Relaxed structures: Ta3Al3C5

A uniaxial stress strained Ta3Al3C5 along [1-100]. Positive strain is tensile. Indices refer to the conventional cell of the ordered crystal (P63/mmc). The atoms and the rest of the lattice relaxed, so that the only stress is the imposed one.

Ta3Al3C5 (P63/mmc), -1% uniaxial strain along [1-100], relaxed in PBEsol (GPAW):
{"group": "Cmcm", "cell": {"a": 3.249, "b": 5.559, "c": 26.758}, "sites": [["Al", "4c", 0, 0.0006, 0.75], ["Al", "8f", 0, 0.3357, 0.6737], ["C", "4c", 0, 0.336, 0.75], ["C", "8f", 0, 0.0012, 0.6467], ["C", "8f", 0, 0.334, 0.5469], ["Ta", "4a", 0, 0, 0], ["Ta", "8f", 0, 0.3315, 0.0917]]}

Ta3Al3C5 (P63/mmc), -0.5% uniaxial strain along [1-100], relaxed in PBEsol (GPAW):
{"group": "Cmcm", "cell": {"a": 3.245, "b": 5.587, "c": 26.71}, "sites": [["Al", "4c", 0, 0.0003, 0.75], ["Al", "8f", 0, 0.3345, 0.6737], ["C", "4c", 0, 0.3347, 0.75], ["C", "8f", 0, 0.0006, 0.6467], ["C", "8f", 0, 0.3337, 0.5469], ["Ta", "4a", 0, 0, 0], ["Ta", "8f", 0, 0.3324, 0.0917]]}

Ta3Al3C5 (P63/mmc), +0.5% uniaxial strain along [1-100], relaxed in PBEsol (GPAW):
{"group": "Cmcm", "cell": {"a": 3.238, "b": 5.643, "c": 26.614}, "sites": [["Al", "4c", 0, 0, 0.25], ["Al", "8f", 0, 0.3325, 0.1736], ["C", "4c", 0, 0.3324, 0.25], ["C", "8f", 0, 0.0003, 0.6467], ["C", "8f", 0, 0.3331, 0.0469], ["Ta", "4a", 0, 0, 0], ["Ta", "8f", 0, 0.3342, 0.5916]]}

Ta3Al3C5 (P63/mmc), +1% uniaxial strain along [1-100], relaxed in PBEsol (GPAW):
{"group": "Cmcm", "cell": {"a": 3.235, "b": 5.671, "c": 26.569}, "sites": [["Al", "4c", 0, 0, 0.75], ["Al", "8f", 0, 0.3316, 0.1735], ["C", "4c", 0, 0.3314, 0.25], ["C", "8f", 0, 0.0006, 0.6467], ["C", "8f", 0, 0.3328, 0.047], ["Ta", "4a", 0, 0, 0], ["Ta", "8f", 0, 0.335, 0.5916]]}

Ta3Al3C5 (P63/mmc), +1% uniaxial strain along [1-100], other dimensions held, relaxed in PBEsol (GPAW):
{"group": "Cmcm", "cell": {"a": 3.242, "b": 5.671, "c": 26.66}, "sites": [["Al", "4c", 0, 0.0001, 0.75], ["Al", "8f", 0, 0.3319, 0.1734], ["C", "4c", 0, 0.3317, 0.25], ["C", "8f", 0, 0.0006, 0.6466], ["C", "8f", 0, 0.3329, 0.0469], ["Ta", "4a", 0, 0, 0], ["Ta", "8f", 0, 0.3347, 0.5914]]}
